Relaxed structures: Ga2Te5

One point defect at a time was put into Ga2Te5: Ga vacancy; Te-on-Ga antisite; Te vacancy (4-fold site). The perfect cell has 35 atoms. Its lattice was held, and the atoms relaxed.

Ga2Te5 (C2/m), relaxed in r2SCAN+D3(BJ)-ATM:
{"group": "C2/m", "cell": {"a": 13.455, "b": 4.175, "c": 10.02, "beta": 126.29}, "sites": [["Ga", "4i", 0.1232, 0.5, 0.4041], ["Te", "2a", 0, 0, 0], ["Te", "4i", 0.0897, 0.5, 0.8769], ["Te", "4i", 0.1817, 0, 0.6064]]}

A neutral Ga vacancy in Ga2Te5 (C2/m), 35-atom cell, relaxed in r2SCAN+D3(BJ):
34
Lattice="5.9726 0 -7.9821 -7.4078 0 -8.1313 -6.6902 10.4303 -0.0746" pbc="T T T"
Te -1.419 0 -16.035
Te -3.272 2.094 -15.041
Te -6.144 4.215 -13.001
Ga -8.94 8.483 -12.721
Te -6.249 8.562 -12.679
Ga -2.25 1.948 -12.647
Te 0.442 1.868 -12.605
Ga 0.072 4.159 -11.271
Ga -6.618 6.272 -11.346
Te -3.127 0 -11.165
Te -2.603 4.199 -11.189
Te -2.583 8.369 -11.243
Te 0.692 0 -10.261
Te -5.42 2.088 -9.12
Te -5.426 6.296 -9.073
Te 1.265 4.135 -8.998
Te -0.776 2.092 -8.175
Te -7.466 8.339 -8.249
Te -7.26 4.109 -8.106
Te -0.57 6.321 -8.032
Te -2.732 0 -7.173
Te -2.58 4.089 -7.054
Te -9.27 6.341 -7.129
Te -2.554 8.337 -6.984
Te 1.169 0 -4.968
Ga -1.501 0 -4.899
Te -5.426 6.215 -4.944
Ga -1.426 4.169 -4.763
Ga -8.116 6.261 -4.837
Ga -5.882 8.37 -3.369
Ga 0.808 2.061 -3.294
Te -1.866 2.061 -3.187
Te -1.886 6.232 -3.132
Te -4.703 8.342 -1.063

A neutral Ga vacancy in Ga2Te5 (C2/m), 35-atom cell, relaxed in rVV10:
34
Lattice="5.8891 0 -8.0205 -7.3994 0 -8.2416 -6.6443 10.6941 -0.1106" pbc="T T T"
Te -1.476 0 -16.177
Te -3.435 2.14 -15.215
Te -6.171 4.255 -13.202
Te -6.179 8.708 -12.973
Ga -8.896 8.681 -12.932
Ga -2.252 2.013 -12.821
Ga -6.565 6.438 -11.597
Ga 0.08 4.256 -11.486
Te -3.095 0 -11.266
Te -2.665 4.277 -11.274
Te -2.716 8.595 -11.312
Te 0.825 0 -9.838
Te -5.398 2.171 -9.174
Te -5.385 6.427 -9.225
Te 1.26 4.268 -9.115
Te -7.347 8.628 -8.436
Te -0.702 2.066 -8.325
Te -7.393 4.307 -8.176
Te -0.749 6.387 -8.065
Te -2.757 0 -7.292
Te -9.38 6.459 -7.229
Te -2.736 4.235 -7.118
Te -2.68 8.554 -7.084
Te -5.416 6.439 -5.071
Ga -1.53 0 -4.929
Te 1.217 0 -4.948
Ga -8.172 6.42 -4.905
Te -5.424 1.987 -4.842
Ga -1.528 4.274 -4.795
Ga -5.853 8.562 -3.386
Ga 0.792 2.132 -3.275
Te -1.96 2.099 -3.181
Te -1.91 6.417 -3.143
Te -4.643 8.523 -1.043

A neutral Ga vacancy in Ga2Te5 (C2/m), 35-atom cell, relaxed in r2SCAN+D3(BJ)-ATM:
34
Lattice="6.0129 0 -8.0159 -7.4409 0 -8.1531 -6.7269 10.4379 -0.0686" pbc="T T T"
Te -1.407 0 -16.09
Te -3.256 2.096 -15.086
Te -6.171 4.22 -13.031
Ga -8.973 8.491 -12.754
Ga -2.246 1.947 -12.686
Te -6.28 8.57 -12.705
Te 0.447 1.868 -12.636
Ga -6.652 6.277 -11.374
Ga 0.075 4.161 -11.306
Te -2.58 8.375 -11.293
Te -3.135 0 -11.211
Te -2.601 4.203 -11.232
Te 0.705 0 -10.294
Te -5.452 2.088 -9.153
Te -5.462 6.304 -9.099
Te 1.265 4.134 -9.031
Te -7.508 8.343 -8.273
Te -0.781 2.095 -8.204
Te -7.292 4.11 -8.133
Te -0.565 6.328 -8.065
Te -2.734 0 -7.195
Te -2.572 4.096 -7.076
Te -9.299 6.342 -7.145
Te -2.542 8.342 -7.002
Te 1.17 0 -4.982
Ga -1.499 0 -4.922
Te -5.457 6.218 -4.947
Ga -1.421 4.174 -4.781
Ga -8.148 6.264 -4.849
Ga -5.918 8.377 -3.375
Ga 0.809 2.061 -3.306
Te -1.867 2.063 -3.208
Te -1.887 6.235 -3.148
Te -4.738 8.35 -1.068

A neutral Te-on-Ga antisite in Ga2Te5 (C2/m), 35-atom cell, relaxed in r2SCAN+D3(BJ):
35
Lattice="5.9726 0 -7.9821 -7.4078 0 -8.1313 -6.6902 10.4303 -0.0746" pbc="T T T"
Te -1.451 0 -16.087
Te -3.376 2.084 -15.128
Te -6.299 8.068 -13.241
Te -6.226 4.14 -13.017
Ga -8.938 8.412 -12.867
Ga -2.247 2.019 -12.793
Te 1.039 0 -11.542
Ga -6.694 6.194 -11.38
Ga -0.004 4.237 -11.305
Te -2.75 0 -11.228
Te -2.679 4.183 -11.226
Te -2.607 8.331 -11.209
Te -5.447 2.084 -9.106
Te -5.506 6.301 -9.108
Te 1.184 4.129 -9.033
Te 1.219 0 -8.727
Te -7.41 4.138 -8.15
Te -0.72 6.292 -8.075
Te -7.493 8.338 -8.082
Te -0.803 2.092 -8.007
Te -9.392 6.217 -7.159
Te -2.702 4.213 -7.085
Te -2.659 8.347 -7.071
Te -2.742 0 -7.022
Te -5.582 2.363 -5.184
Te -5.509 6.29 -4.961
Te 1.193 0 -4.883
Ga -8.202 6.255 -4.877
Ga -1.494 0 -4.774
Ga -1.512 4.175 -4.803
Ga 0.789 2.067 -3.254
Ga -5.901 8.363 -3.329
Te -1.889 2.099 -3.152
Te -1.961 6.248 -3.169
Te -4.729 8.346 -1.05

A neutral Te-on-Ga antisite in Ga2Te5 (C2/m), 35-atom cell, relaxed in rVV10:
35
Lattice="5.8891 0 -8.0205 -7.3994 0 -8.2416 -6.6443 10.6941 -0.1106" pbc="T T T"
Te -1.514 0 -16.246
Te -3.5 2.139 -15.305
Te -6.283 8.263 -13.437
Te -6.217 4.24 -13.201
Ga -8.974 8.601 -13.036
Ga -2.329 2.093 -12.926
Te 0.927 0 -11.636
Ga -6.667 6.349 -11.528
Ga -0.022 4.345 -11.418
Te -2.781 0 -11.307
Te -2.762 4.286 -11.296
Te -2.69 8.539 -11.278
Te -5.383 2.128 -9.201
Te -5.448 6.462 -9.201
Te 1.196 4.232 -9.091
Te 1.21 0 -8.759
Te -7.403 4.253 -8.255
Te -7.483 8.546 -8.192
Te -0.838 2.148 -8.081
Te -0.759 6.442 -8.144
Te -9.432 6.36 -7.292
Te -2.788 4.334 -7.181
Te -2.745 8.555 -7.174
Te -2.821 0 -7.11
Te -5.528 2.431 -5.306
Te -5.462 6.454 -5.07
Te 1.229 0 -4.932
Ga -8.218 6.412 -4.949
Ga -1.538 0 -4.809
Ga -1.574 4.282 -4.839
Ga -5.842 8.568 -3.394
Ga 0.802 2.126 -3.283
Te -2.007 6.408 -3.165
Te -1.935 2.155 -3.147
Te -4.627 8.566 -1.07

A neutral Te-on-Ga antisite in Ga2Te5 (C2/m), 35-atom cell, relaxed in r2SCAN+D3(BJ)-ATM:
35
Lattice="6.0129 0 -8.0159 -7.4409 0 -8.1531 -6.7269 10.4379 -0.0686" pbc="T T T"
Te -1.447 0 -16.142
Te -3.368 2.086 -15.177
Te -6.327 8.075 -13.272
Te -6.254 4.143 -13.048
Ga -8.969 8.42 -12.907
Ga -2.242 2.018 -12.838
Te 1.057 0 -11.58
Ga -6.727 6.199 -11.412
Te -2.759 0 -11.277
Te -2.676 4.186 -11.274
Ga 0 4.239 -11.343
Te -2.605 8.337 -11.255
Te -5.483 2.086 -9.133
Te 1.186 4.134 -9.068
Te -5.541 6.304 -9.137
Te 1.227 0 -8.763
Te -7.443 4.141 -8.171
Te -0.716 6.297 -8.102
Te -7.524 8.344 -8.104
Te -0.797 2.094 -8.035
Te -9.423 6.226 -7.174
Te -2.696 4.212 -7.106
Te -2.655 8.352 -7.092
Te -2.734 0 -7.044
Te -5.613 2.363 -5.188
Te -5.54 6.295 -4.963
Te 1.196 0 -4.891
Ga -8.235 6.26 -4.89
Ga -1.492 0 -4.792
Ga -1.508 4.178 -4.821
Ga 0.789 2.068 -3.263
Ga -5.938 8.369 -3.332
Te -1.891 2.101 -3.171
Te -1.962 6.252 -3.189
Te -4.769 8.352 -1.049

A neutral Te vacancy (4-fold site) in Ga2Te5 (C2/m), 35-atom cell, relaxed in r2SCAN+D3(BJ):
{"group": "C2/m", "cell": {"a": 13.381, "b": 20.861, "c": 9.969, "beta": 126.17}, "sites": [["Ga", "4i", 0.1197, 0.5, 0.3985], ["Ga", "8j", 0.121, 0.2993, 0.3999], ["Ga", "8j", 0.1221, 0.0974, 0.3993], ["Te", "4g", 0, 0.191, 0], ["Te", "4g", 0, 0.3978, 0], ["Te", "4i", 0.0937, 0.5, 0.8831], ["Te", "4i", 0.1831, 0, 0.6103], ["Te", "8j", 0.086, 0.0904, 0.8865], ["Te", "8j", 0.0934, 0.2989, 0.881], ["Te", "8j", 0.1767, 0.4001, 0.6013], ["Te", "8j", 0.178, 0.1984, 0.6007]]}

A neutral Te vacancy (4-fold site) in Ga2Te5 (C2/m), 35-atom cell, relaxed in rVV10:
{"group": "C2/m", "cell": {"a": 13.29, "b": 21.388, "c": 9.95, "beta": 125.34}, "sites": [["Ga", "4i", 0.1175, 0.5, 0.4011], ["Ga", "8j", 0.1182, 0.2992, 0.4013], ["Ga", "8j", 0.1193, 0.0971, 0.3999], ["Te", "4g", 0, 0.1918, 0], ["Te", "4g", 0, 0.3981, 0], ["Te", "4i", 0.0992, 0.5, 0.8843], ["Te", "4i", 0.1822, 0, 0.6152], ["Te", "8j", 0.0915, 0.0901, 0.8904], ["Te", "8j", 0.0997, 0.2994, 0.8832], ["Te", "8j", 0.176, 0.3999, 0.6071], ["Te", "8j", 0.1766, 0.198, 0.605]]}

A neutral Te vacancy (4-fold site) in Ga2Te5 (C2/m), 35-atom cell, relaxed in r2SCAN+D3(BJ)-ATM:
{"group": "C2/m", "cell": {"a": 13.455, "b": 20.876, "c": 10.02, "beta": 126.29}, "sites": [["Ga", "4i", 0.1198, 0.5, 0.398], ["Ga", "8j", 0.1214, 0.2993, 0.3996], ["Ga", "8j", 0.1228, 0.0974, 0.3993], ["Te", "4g", 0, 0.1908, 0], ["Te", "4g", 0, 0.3977, 0], ["Te", "4i", 0.0928, 0.5, 0.8832], ["Te", "4i", 0.1835, 0, 0.6095], ["Te", "8j", 0.0846, 0.0901, 0.8859], ["Te", "8j", 0.0922, 0.2987, 0.8809], ["Te", "8j", 0.1764, 0.4001, 0.6], ["Te", "8j", 0.178, 0.1984, 0.5995]]}
